Relaxed structures: Cu2CdTiS4

A uniaxial stress strained Cu2CdTiS4 along [100]. Positive strain is tensile. Indices refer to the conventional cell of the ordered crystal (I-42m). On the tetragonal axes of the simpler crystal in which Ti and Cd aren't told apart, [100] is of the type <110>. The atoms and the rest of the lattice relaxed, so that the only stress is the imposed one.

Cu2CdTiS4 (I-42m), -0.5% uniaxial strain along [100], relaxed in r2SCAN:
{"group": "I222", "cell": {"a": 5.477, "b": 5.517, "c": 10.623}, "sites": [["Cd", "2a", 0, 0, 0], ["Cu", "4j", 0, 0.5, 0.2497], ["S", "8k", 0.2304, 0.2308, 0.6343], ["Ti", "2c", 0, 0, 0.5]]}

Cu2CdTiS4 (I-42m), -0.5% uniaxial strain along [100], relaxed in PBEsol:
{"group": "I222", "cell": {"a": 5.41, "b": 5.451, "c": 10.574}, "sites": [["Cd", "2a", 0, 0, 0], ["Cu", "4j", 0, 0.5, 0.2495], ["S", "8k", 0.231, 0.2317, 0.6355], ["Ti", "2c", 0, 0, 0.5]]}

Cu2CdTiS4 (I-42m), -1% uniaxial strain along [100], relaxed in r2SCAN:
{"group": "I222", "cell": {"a": 5.449, "b": 5.529, "c": 10.643}, "sites": [["Cd", "2a", 0, 0, 0], ["Cu", "4j", 0, 0.5, 0.2493], ["S", "8k", 0.2301, 0.2311, 0.6343], ["Ti", "2c", 0, 0, 0.5]]}

Cu2CdTiS4 (I-42m), -1% uniaxial strain along [100], relaxed in PBEsol:
{"group": "I222", "cell": {"a": 5.383, "b": 5.464, "c": 10.594}, "sites": [["Cd", "2a", 0, 0, 0], ["Cu", "4j", 0, 0.5, 0.2492], ["S", "8k", 0.2307, 0.232, 0.6354], ["Ti", "2c", 0, 0, 0.5]]}

Cu2CdTiS4 (I-42m), -1.5% uniaxial strain along [100], relaxed in r2SCAN:
{"group": "I222", "cell": {"a": 5.422, "b": 5.542, "c": 10.663}, "sites": [["Cd", "2a", 0, 0, 0], ["Cu", "4j", 0, 0.5, 0.249], ["S", "8k", 0.2298, 0.2314, 0.6343], ["Ti", "2c", 0, 0, 0.5]]}

Cu2CdTiS4 (I-42m), -1.5% uniaxial strain along [100], relaxed in PBEsol:
{"group": "I222", "cell": {"a": 5.356, "b": 5.478, "c": 10.612}, "sites": [["Cd", "2a", 0, 0, 0], ["Cu", "4j", 0, 0.5, 0.2484], ["S", "8k", 0.2301, 0.2326, 0.6354], ["Ti", "2c", 0, 0, 0.5]]}

Cu2CdTiS4 (I-42m), -1.5% uniaxial strain along [100], other dimensions held, relaxed in r2SCAN:
{"group": "I222", "cell": {"a": 5.422, "b": 5.504, "c": 10.602}, "sites": [["Cd", "2a", 0, 0, 0], ["Cu", "4j", 0, 0.5, 0.2493], ["S", "8k", 0.2304, 0.2314, 0.6346], ["Ti", "2c", 0, 0, 0.5]]}

Cu2CdTiS4 (I-42m), -1.5% uniaxial strain along [100], other dimensions held, relaxed in PBEsol:
{"group": "I222", "cell": {"a": 5.356, "b": 5.437, "c": 10.555}, "sites": [["Cd", "2a", 0, 0, 0], ["Cu", "4j", 0, 0.5, 0.2488], ["S", "8k", 0.2306, 0.2326, 0.6357], ["Ti", "2c", 0, 0, 0.5]]}
